Relaxed structures: SrZnSn2

The amount of Ga in SrZnSn2 was varied, by putting it in place of one Zn atom in cells of 32 and 16 atoms. In each cell the atoms and the lattice relaxed.

SrZnSn2 (P21/m), relaxed in HSE06:
{"group": "P2_1/m", "cell": {"a": 5.02, "b": 4.497, "c": 10.076, "beta": 104.03}, "sites": [["Sn", "2e", 0.2371, 0.25, 0.4932], ["Sn", "2e", 0.3704, 0.75, 0.9234], ["Sr", "2e", 0.133, 0.75, 0.2092], ["Zn", "2e", 0.3444, 0.75, 0.6584]]}

Ga substituting for Zn in SrZnSn2 (P21/m), 12.5% Ga, relaxed in r2SCAN:
32
Lattice="-10.029 0 0.0112 2.575 0 9.6026 -5.0145 9.1486 0.0056" pbc="T T T"
Sn -2.045 1.151 0.747
Sn -7.085 1.145 0.761
Sn -12.074 5.711 0.758
Sn -7.085 5.716 0.761
Sr -9.874 8.02 2.048
Sr -4.86 7.99 2.042
Sr -9.873 3.431 2.066
Sr -4.892 3.431 2.068
Zn -7.572 1.137 3.341
Zn -2.567 1.151 3.329
Zn -7.572 5.724 3.341
Zn -2.567 5.711 3.329
Sn -0.016 1.124 4.746
Sn -5.026 1.134 4.773
Sn -7.382 3.431 4.844
Sn -10.045 5.737 4.757
Sn -5.026 5.727 4.773
Sn -2.453 3.431 4.851
Sn -12.456 8.003 4.856
Sn -7.442 8.007 4.85
Ga -9.884 3.431 6.274
Zn -4.884 3.431 6.293
Zn -9.906 8.001 6.294
Zn -4.892 8.009 6.289
Sr -7.583 1.127 7.562
Sr -2.613 1.124 7.557
Sr -7.583 5.735 7.562
Sr -2.613 5.737 7.557
Sn -5.4 3.431 8.864
Sn -0.445 3.431 8.879
Sn -10.399 7.998 8.871
Sn -5.384 8.012 8.865

Ga substituting for Zn in SrZnSn2 (P21/m), 12.5% Ga, relaxed in PBEsol:
32
Lattice="-9.6994 0 0.0182 2.4836 0 9.5421 -4.8497 9.2047 0.0091" pbc="T T T"
Sn -6.813 1.157 0.738
Sn -1.933 1.156 0.724
Sn -11.632 5.748 0.742
Sn -6.813 5.747 0.738
Sr -9.561 3.452 2.089
Sr -4.744 3.452 2.093
Sr -4.711 8.035 2.058
Sr -9.561 8.073 2.067
Zn -7.32 1.143 3.299
Zn -2.482 1.155 3.285
Zn -2.482 5.748 3.285
Zn -7.32 5.761 3.299
Sn -0.015 1.125 4.738
Sn -4.862 1.142 4.773
Sn -7.154 3.452 4.792
Sn -2.371 3.452 4.794
Sn -9.714 5.778 4.756
Sn -4.862 5.762 4.773
Sn -12.052 8.052 4.81
Sn -7.202 8.056 4.801
Ga -9.576 3.452 6.276
Zn -4.731 3.452 6.282
Zn -9.589 8.054 6.287
Zn -4.739 8.054 6.278
Sr -7.333 1.131 7.492
Sr -2.517 1.13 7.487
Sr -7.333 5.772 7.492
Sr -2.517 5.774 7.487
Sn -5.279 3.452 8.833
Sn -10.098 8.049 8.846
Sn -5.249 8.06 8.837
Sn -0.478 3.452 8.86

Ga substituting for Zn in SrZnSn2 (P21/m), 12.5% Ga, relaxed in HSE06:
32
Lattice="-10.0305 0 0.0076 2.579 0 9.6597 -5.0153 9.175 0.0038" pbc="T T T"
Sn -7.081 1.149 0.748
Sn -2.04 1.157 0.73
Sn -12.07 5.724 0.738
Sn -7.081 5.732 0.748
Sr -4.873 8.014 2.047
Sr -9.886 3.441 2.071
Sr -4.902 3.441 2.071
Sr -9.888 8.042 2.051
Zn -7.573 1.141 3.339
Zn -2.566 1.157 3.326
Zn -7.573 5.741 3.339
Zn -2.566 5.724 3.326
Sn -5.026 1.137 4.803
Sn -0.015 1.13 4.782
Sn -5.026 5.744 4.803
Sn -10.045 5.751 4.79
Sn -7.387 3.441 4.872
Sn -2.445 3.441 4.881
Sn -12.456 8.025 4.876
Sn -7.441 8.032 4.873
Ga -9.882 3.441 6.318
Zn -4.881 3.441 6.349
Zn -9.906 8.024 6.348
Zn -4.89 8.032 6.344
Sr -7.569 1.13 7.607
Sr -2.599 1.125 7.607
Sr -7.569 5.752 7.607
Sr -2.599 5.756 7.607
Sn -5.402 3.441 8.932
Sn -0.442 3.441 8.934
Sn -10.402 8.022 8.937
Sn -5.387 8.034 8.933

Ga substituting for Zn in SrZnSn2 (P21/m), 25% Ga, relaxed in r2SCAN:
16
Lattice="-5.0865 4.5566 0.0107 -5.0865 -4.5566 0.0107 2.6017 0 9.5723" pbc="T T T"
Sn -2.06 1.137 0.747
Sn -7.147 1.141 0.758
Sr -4.939 3.417 2.035
Sr -4.929 -1.139 2.05
Zn -7.694 1.125 3.338
Zn -2.608 1.153 3.327
Sn -0.014 1.115 4.728
Sn -5.1 1.163 4.738
Sn -2.427 -1.139 4.83
Sn -7.581 -1.139 4.868
Ga -4.941 -1.139 6.247
Zn 0.129 -1.139 6.284
Sr -2.643 -3.418 7.544
Sr -2.643 1.139 7.544
Sn -0.434 -1.139 8.845
Sn -5.537 -1.139 8.866

Ga substituting for Zn in SrZnSn2 (P21/m), 25% Ga, relaxed in PBEsol:
16
Lattice="-4.9781 4.5384 0.0159 -4.9781 -4.5384 0.0159 2.5363 0 9.5109" pbc="T T T"
Sn -6.961 1.138 0.747
Sn -1.982 1.132 0.731
Sr -4.827 -1.135 2.063
Sr -4.839 3.404 2.055
Zn -7.528 1.122 3.304
Zn -2.55 1.147 3.289
Sn -0.014 1.108 4.699
Sn -4.992 1.161 4.715
Sn -7.423 -1.135 4.841
Sn -2.383 -1.135 4.8
Ga -4.852 -1.135 6.237
Zn 0.117 -1.135 6.262
Sr -2.595 -3.403 7.478
Sr -2.595 1.133 7.478
Sn -5.466 -1.135 8.839
Sn -0.47 -1.135 8.803

Ga substituting for Zn in SrZnSn2 (P21/m), 25% Ga, relaxed in HSE06:
16
Lattice="-5.0944 4.5608 0.0088 -5.0944 -4.5608 0.0088 2.6094 0 9.6229" pbc="T T T"
Sn -7.153 1.14 0.74
Sn -2.059 1.14 0.732
Sr -4.956 3.421 2.035
Sr -4.949 -1.14 2.057
Zn -7.701 1.123 3.333
Zn -2.606 1.157 3.324
Sn -0.01 1.117 4.757
Sn -5.104 1.163 4.766
Sn -7.586 -1.14 4.899
Sn -2.439 -1.14 4.859
Ga -4.948 -1.14 6.285
Zn 0.127 -1.14 6.337
Sr -2.634 -3.419 7.588
Sr -2.634 1.139 7.588
Sn -5.541 -1.14 8.913
Sn -0.44 -1.14 8.91
